Monoclinic Hf2ZrTi2S10 from first principles

The starting structure is that of HfS2 (P-3m1), with 1/5 of the Hf replaced by Zr and 2/5 of the Hf replaced by Ti in one ordered arrangement.

VASP relaxed the cell in r2SCAN+D3(BJ), with PBE PAW potentials (S, Ti_sv, Zr_sv, Hf_pv), a 450 eV cutoff, Gaussian smearing of 0.02 eV. That geometry also served for the hybrid HSE06+D3(BJ) (VASP). A copy was also relaxed with rev-vdW-DF2 (VASP).

Computing times, on virtual CPUs of a shared Intel Xeon server
Method | k-points | One run
r2SCAN+D3(BJ) (VASP) | 7×5×7 | 3.4 min on 16 CPUs
rev-vdW-DF2 (VASP) | 7×5×7 | 4.8 min on 8 CPUs
HSE06+D3(BJ) (VASP) | 4×3×4 | 34 min on 16 CPUs
One run is the wall time to compute the 15-atom cell from scratch, at fixed geometry with those k-points, plus any analysis of its bands, orbitals and charges, which differs between methods.

The formation energy's elemental references include the S8 molecule.

Band gap (eV): r2SCAN+D3(BJ) gives 0.64, HSE06+D3(BJ) gives 1.20, rev-vdW-DF2 gives 0.29
Formation energy (eV/atom): r2SCAN+D3(BJ) gives −1.746, rev-vdW-DF2 gives −1.606
Volume per atom (Å³): r2SCAN+D3(BJ) gives 21.03, rev-vdW-DF2 gives 20.78
Harmonic-mean hole mass (m_e): r2SCAN+D3(BJ) gives 0.65

In r2SCAN+D3(BJ) the gap is indirect; the valence edge is mainly S p; the conduction edge is mainly Ti d.

At 0 K, the machine-learned potential SevenNet-0+D3(BJ) finds no imaginary vibration in a supercell of 60 atoms.

The crystal is monoclinic (C2/m). Its primitive cell in fractional coordinates:
a, b, c = 3.552, 5.783, 15.462 Å; α, β, γ = 90.12°, 96.6°, 90°
S 0.3694 0.2401 0.7389
S 0.8358 0.7527 0.6717
S 0.7669 0.2503 0.5338
S 0.2331 0.7497 0.4662
S 0.1642 0.2473 0.3283
S 0.6306 0.7599 0.2611
S 0.5692 0.243 0.1383
S 0.0359 0.7506 0.0719
S 0.9641 0.2494 0.9281
S 0.4308 0.757 0.8617
Ti 0.9002 0.9985 0.8005
Ti 0.0998 0.0015 0.1995
Zr 0.5 0 0
Hf 0.3013 0.0007 0.6025
Hf 0.6987 0.9993 0.3975